Relaxed structures: NaTl2MnCl6

In NaTl2MnCl6, one Na atom in 5 was replaced by Sr, Cd or Pb. All runs used one cell of 50 atoms, in which the atoms and the lattice relaxed.

NaTl2MnCl6 (I4/m), spin-polarized, relaxed in r2SCAN:
{"group": "I4/m", "cell": {"a": 6.923, "c": 10.76}, "sites": [["Cl", "4e", 0, 0, 0.2557], ["Cl", "8h", 0.1715, 0.2829, 0.5], ["Mn", "2b", 0, 0, 0.5], ["Na", "2a", 0, 0, 0], ["Tl", "4d", 0, 0.5, 0.25]]}

NaTl2MnCl6 (I4/m), spin-polarized, relaxed in PBEsol:
{"group": "I4/m", "cell": {"a": 6.819, "c": 10.706}, "sites": [["Cl", "4e", 0, 0, 0.2571], ["Cl", "8h", 0.1622, 0.2891, 0.5], ["Mn", "2b", 0, 0, 0.5], ["Na", "2a", 0, 0, 0], ["Tl", "4d", 0, 0.5, 0.25]]}

NaTl2MnCl6 (I4/m), spin-polarized, relaxed in HSE06:
{"group": "I4/m", "cell": {"a": 7.003, "c": 10.889}, "sites": [["Cl", "4e", 0, 0, 0.2555], ["Cl", "8h", 0.1676, 0.2804, 0.5], ["Mn", "2b", 0, 0, 0.5], ["Na", "2a", 0, 0, 0], ["Tl", "4d", 0, 0.5, 0.25]]}

Sr substituting for Na in NaTl2MnCl6 (I4/m), 1 in 5, spin-polarized, relaxed in r2SCAN:
{"group": "I4/m", "cell": {"a": 15.656, "c": 10.788}, "sites": [["Cl", "4e", 0, 0, 0.2596], ["Cl", "8h", 0.015, 0.1463, 0.5], ["Cl", "8h", 0.0451, 0.6859, 0], ["Cl", "8h", 0.0474, 0.6147, 0.5], ["Cl", "8h", 0.0961, 0.1531, 0], ["Cl", "8h", 0.2076, 0.751, 0.5], ["Cl", "16i", 0.1028, 0.3025, 0.2424], ["Mn", "2b", 0, 0, 0.5], ["Mn", "8h", 0.1028, 0.3041, 0], ["Na", "8h", 0.1028, 0.3, 0.5], ["Sr", "2a", 0, 0, 0], ["Tl", "4d", 0, 0.5, 0.25], ["Tl", "16i", 0.0972, 0.788, 0.2556]]}

Sr substituting for Na in NaTl2MnCl6 (I4/m), 1 in 5, spin-polarized, relaxed in PBEsol:
{"group": "I4/m", "cell": {"a": 15.43, "c": 10.707}, "sites": [["Cl", "4e", 0, 0, 0.2598], ["Cl", "8h", 0.0128, 0.1472, 0.5], ["Cl", "8h", 0.045, 0.6899, 0], ["Cl", "8h", 0.0469, 0.6108, 0.5], ["Cl", "8h", 0.1004, 0.1527, 0], ["Cl", "8h", 0.2029, 0.7512, 0.5], ["Cl", "16i", 0.1021, 0.3039, 0.241], ["Mn", "2b", 0, 0, 0.5], ["Mn", "8h", 0.103, 0.3041, 0], ["Na", "8h", 0.1038, 0.3002, 0.5], ["Sr", "2a", 0, 0, 0], ["Tl", "4d", 0, 0.5, 0.25], ["Tl", "16i", 0.0934, 0.7865, 0.2565]]}

Sr substituting for Na in NaTl2MnCl6 (I4/m), 1 in 5, spin-polarized, relaxed in HSE06:
{"group": "I4/m", "cell": {"a": 15.845, "c": 10.898}, "sites": [["Cl", "4e", 0, 0, 0.2579], ["Cl", "8h", 0.0124, 0.1442, 0.5], ["Cl", "8h", 0.0443, 0.6858, 0], ["Cl", "8h", 0.0495, 0.6147, 0.5], ["Cl", "8h", 0.0942, 0.1539, 0], ["Cl", "8h", 0.2088, 0.749, 0.5], ["Cl", "16i", 0.102, 0.3032, 0.2427], ["Mn", "2b", 0, 0, 0.5], ["Mn", "8h", 0.1023, 0.3033, 0], ["Na", "8h", 0.1021, 0.2992, 0.5], ["Sr", "2a", 0, 0, 0], ["Tl", "4d", 0, 0.5, 0.25], ["Tl", "16i", 0.0973, 0.7854, 0.2553]]}

Cd substituting for Na in NaTl2MnCl6 (I4/m), 1 in 5, spin-polarized, relaxed in r2SCAN:
{"group": "I4/m", "cell": {"a": 15.596, "c": 10.628}, "sites": [["Cd", "2a", 0, 0, 0], ["Cl", "4e", 0, 0, 0.2457], ["Cl", "8h", 0.006, 0.146, 0.5], ["Cl", "8h", 0.049, 0.6844, 0], ["Cl", "8h", 0.0511, 0.616, 0.5], ["Cl", "8h", 0.0841, 0.1455, 0], ["Cl", "8h", 0.2199, 0.7463, 0.5], ["Cl", "16i", 0.0992, 0.297, 0.2422], ["Mn", "2b", 0, 0, 0.5], ["Mn", "8h", 0.0987, 0.2997, 0], ["Na", "8h", 0.0977, 0.2972, 0.5], ["Tl", "4d", 0, 0.5, 0.25], ["Tl", "16i", 0.105, 0.7935, 0.2477]]}

Cd substituting for Na in NaTl2MnCl6 (I4/m), 1 in 5, spin-polarized, relaxed in PBEsol:
{"group": "I4/m", "cell": {"a": 15.391, "c": 10.517}, "sites": [["Cd", "2a", 0, 0, 0], ["Cl", "4e", 0, 0, 0.2469], ["Cl", "8h", 0.0163, 0.8546, 0.5], ["Cl", "8h", 0.0513, 0.6138, 0.5], ["Cl", "8h", 0.0518, 0.6821, 0], ["Cl", "8h", 0.0816, 0.1472, 0], ["Cl", "8h", 0.2216, 0.7442, 0.5], ["Cl", "16i", 0.0974, 0.2967, 0.2414], ["Mn", "2b", 0, 0, 0.5], ["Mn", "8h", 0.0963, 0.3004, 0], ["Na", "8h", 0.0927, 0.2878, 0.5], ["Tl", "4d", 0, 0.5, 0.25], ["Tl", "16i", 0.1105, 0.791, 0.2398]]}

Cd substituting for Na in NaTl2MnCl6 (I4/m), 1 in 5, spin-polarized, relaxed in HSE06:
{"group": "I4/m", "cell": {"a": 15.777, "c": 10.76}, "sites": [["Cd", "2a", 0, 0, 0], ["Cl", "4e", 0, 0, 0.2404], ["Cl", "8h", 0.0006, 0.8561, 0.5], ["Cl", "8h", 0.0484, 0.6844, 0], ["Cl", "8h", 0.0537, 0.6152, 0.5], ["Cl", "8h", 0.0823, 0.1473, 0], ["Cl", "8h", 0.2215, 0.7441, 0.5], ["Cl", "16i", 0.099, 0.2966, 0.243], ["Mn", "2b", 0, 0, 0.5], ["Mn", "8h", 0.098, 0.299, 0], ["Na", "8h", 0.0954, 0.2953, 0.5], ["Tl", "4d", 0, 0.5, 0.25], ["Tl", "16i", 0.1079, 0.7926, 0.2445]]}

Pb substituting for Na in NaTl2MnCl6 (I4/m), 1 in 5, spin-polarized, relaxed in r2SCAN:
{"group": "I4/m", "cell": {"a": 15.667, "c": 10.759}, "sites": [["Cl", "4e", 0, 0, 0.2592], ["Cl", "8h", 0.0115, 0.1461, 0.5], ["Cl", "8h", 0.0463, 0.6848, 0], ["Cl", "8h", 0.0475, 0.6153, 0.5], ["Cl", "8h", 0.0928, 0.1529, 0], ["Cl", "8h", 0.2106, 0.7501, 0.5], ["Cl", "16i", 0.1022, 0.3016, 0.2423], ["Mn", "2b", 0, 0, 0.5], ["Mn", "8h", 0.102, 0.3041, 0], ["Na", "8h", 0.1015, 0.2987, 0.5], ["Pb", "2a", 0, 0, 0], ["Tl", "4d", 0, 0.5, 0.25], ["Tl", "16i", 0.0997, 0.7875, 0.2534]]}

Pb substituting for Na in NaTl2MnCl6 (I4/m), 1 in 5, spin-polarized, relaxed in PBEsol:
{"group": "I4/m", "cell": {"a": 15.444, "c": 10.676}, "sites": [["Cl", "4e", 0, 0, 0.2604], ["Cl", "8h", 0.0085, 0.1466, 0.5], ["Cl", "8h", 0.0464, 0.6888, 0], ["Cl", "8h", 0.047, 0.6112, 0.5], ["Cl", "8h", 0.0973, 0.1527, 0], ["Cl", "8h", 0.2059, 0.7504, 0.5], ["Cl", "16i", 0.1017, 0.3026, 0.2408], ["Mn", "2b", 0, 0, 0.5], ["Mn", "8h", 0.1021, 0.3041, 0], ["Na", "8h", 0.1021, 0.2988, 0.5], ["Pb", "2a", 0, 0, 0], ["Tl", "4d", 0, 0.5, 0.25], ["Tl", "16i", 0.097, 0.7866, 0.2536]]}

Pb substituting for Na in NaTl2MnCl6 (I4/m), 1 in 5, spin-polarized, relaxed in HSE06:
{"group": "I4/m", "cell": {"a": 15.849, "c": 10.889}, "sites": [["Cl", "4e", 0, 0, 0.2569], ["Cl", "8h", 0.0082, 0.1443, 0.5], ["Cl", "8h", 0.0455, 0.6848, 0], ["Cl", "8h", 0.0498, 0.6149, 0.5], ["Cl", "8h", 0.0911, 0.1539, 0], ["Cl", "8h", 0.2115, 0.7481, 0.5], ["Cl", "16i", 0.1016, 0.3022, 0.2426], ["Mn", "2b", 0, 0, 0.5], ["Mn", "8h", 0.1014, 0.3033, 0], ["Na", "8h", 0.1006, 0.2978, 0.5], ["Pb", "2a", 0, 0, 0], ["Tl", "4d", 0, 0.5, 0.25], ["Tl", "16i", 0.1, 0.7852, 0.2533]]}
